Relaxed structures: CaMgPI

In CaMgPI, every Mg atom was replaced by Ni or Zn. Each began in the structure of CaMgPI, and the atoms and the lattice relaxed within its symmetry.

CaMgPI (R3m), relaxed in PBE (Quantum ESPRESSO):
{"group": "R3m", "cell": {"a": 4.17, "c": 21.768}, "sites": [["Ca", "3a", 0, 0, 0.4805], ["I", "3a", 0, 0, 0.2473], ["Mg", "3a", 0, 0, 0.031], ["P", "3a", 0, 0, 0.7412]]}
